Ti2V2S7Se (Pm)

This crystal was modelled from Mo2V2S7Se (Pm; itself made from MoS2 by substitution) by replacing Mo by Ti.

The geometry is from PBE+D3(BJ) (VASP, 500 eV cutoff) under symmetry constraints. Single-point runs followed with r2SCAN+rVV10 (VASP).

Computing times, on virtual CPUs of a shared server
Method | k-points | One run
PBE+D3(BJ) (VASP) | 5×9×3 | 3.1 min on 12 CPUs
r2SCAN+rVV10 (VASP) | 5×9×3 | 12 min on 8 CPUs
One run is the wall time to compute the 12-atom cell from scratch, at fixed geometry with those k-points, plus any analysis of its bands, orbitals and charges, which differs between methods.

The density of states is a broadened average over interpolated bands, and can be 20% or more from the value at the Fermi level itself. The formation energy's elemental references include the S8 molecule. Bulk Ti2V2S7Se was computed with parallel spins. At its relaxed geometry under PBE+D3(BJ), one antiparallel start ends about 30 meV per magnetic atom higher, and no other order was tried.

data_Ti2V2S7Se
_symmetry_space_group_name_H-M 'Pm'
_symmetry_Int_Tables_number 6
_cell_length_a 5.608
_cell_length_b 3.239
_cell_length_c 11.717
_cell_angle_alpha 90
_cell_angle_beta 90.08
_cell_angle_gamma 90
loop_
_atom_site_label
_atom_site_fract_x
_atom_site_fract_y
_atom_site_fract_z
S1 0.8327 0.5 0.6238
S2 0.1649 0.5 0.3817
S3 0.8331 0.5 0.8722
S4 0.3328 0 0.6238
S5 0.6683 0 0.3842
S6 0.3336 0 0.8718
S7 0.6662 0 0.1243
V1 0.1663 0.5 0.7477
V2 0.6666 0 0.7481
Se1 0.1683 0.5 0.1107
Ti1 0.8308 0.5 0.2531
Ti2 0.3364 0 0.2585

Method | Formation energy (eV/atom) | Spin moment per atom (μB) | Volume per atom (Å³) | Density of states within 0.4 eV of E_F (states/eV per atom)
PBE+D3(BJ) | −1.069 | 0.13 | 17.73 | 0.43
r2SCAN+rVV10 | n/a | 0.15 | n/a | 0.23

It has no band gap in PBE+D3(BJ).